Crystal record: Ta2ReS4Se2 (P3m1)

This crystal was modelled from Ta2MoS4Se2 (P3m1) by replacing Mo by Re.

Method
The geometry is from r2SCAN+D3(BJ) (VASP, 450 eV cutoff) under symmetry constraints. Single-point runs followed with r2SCAN+rVV10 (VASP) and LDA (GPAW). Values from rev-vdW-DF2 (VASP) follow a separate relaxation.

Computing times, on virtual CPUs of a shared Intel Xeon server
Method | k-points | One run
r2SCAN+D3(BJ) (VASP) | 10×10×2 | not given
r2SCAN+D3(BJ) (GPAW) | 10×10×2 | 26 min on 8 CPUs
rev-vdW-DF2 (VASP) | 10×10×2 | not given
LDA (GPAW) | 10×10×2 | 5.8 min on 2 CPUs
r2SCAN+rVV10 (VASP) | 10×10×2 | not given
One run is the wall time to compute the 9-atom cell from scratch, at fixed geometry with those k-points, plus any analysis of its bands, orbitals and charges, which differs between methods.

A machine-learned potential finds that this structure, once disturbed, distorts and gains at least 34 meV per atom. r2SCAN+D3(BJ) tends to overstate a metal's moments. The formation energy's elemental references include the S8 molecule. The density of states is a broadened average over interpolated bands, and can be 20% or more from the value at the Fermi level itself. The spins were started parallel, and another order may lie lower. A review of the runs doubts the density of states and spin moment per atom from r2SCAN+D3(BJ) (VASP), as the run may have ended in a false, metastable or unconverged electronic or spin state.

Structure
The crystal is trigonal (P3m1). Its primitive cell in fractional coordinates:
a, b, c = 3.336, 3.336, 18.828 Å; α, β, γ = 90°, 90°, 120°
S 0 0 0.2428
S 0 0 0.4069
S 0.3333 0.6667 0.0824
S 0.3333 0.6667 0.9182
Se 0.3333 0.6667 0.5617
Se 0.3333 0.6667 0.7316
Re 0 0 0.6469
Ta 0 0 0.0007
Ta 0.3333 0.6667 0.3243

Properties
Property | r2SCAN+D3(BJ) | rev-vdW-DF2 | r2SCAN+rVV10 | LDA
Formation energy (eV/atom) | −0.900 | −0.838 | n/a | n/a
Spin moment per atom (μB) | 0.06 | 0.05 | 0.02 | 0.00
Volume per atom (Å³) | 20.16 | 20.04 | n/a | n/a
Density of states at E_F (states/eV per atom) | 0.64 | 0.74 | 0.56 | 0.77

It has no band gap in r2SCAN+D3(BJ), and the states at the Fermi level are mainly Ta d and Re d.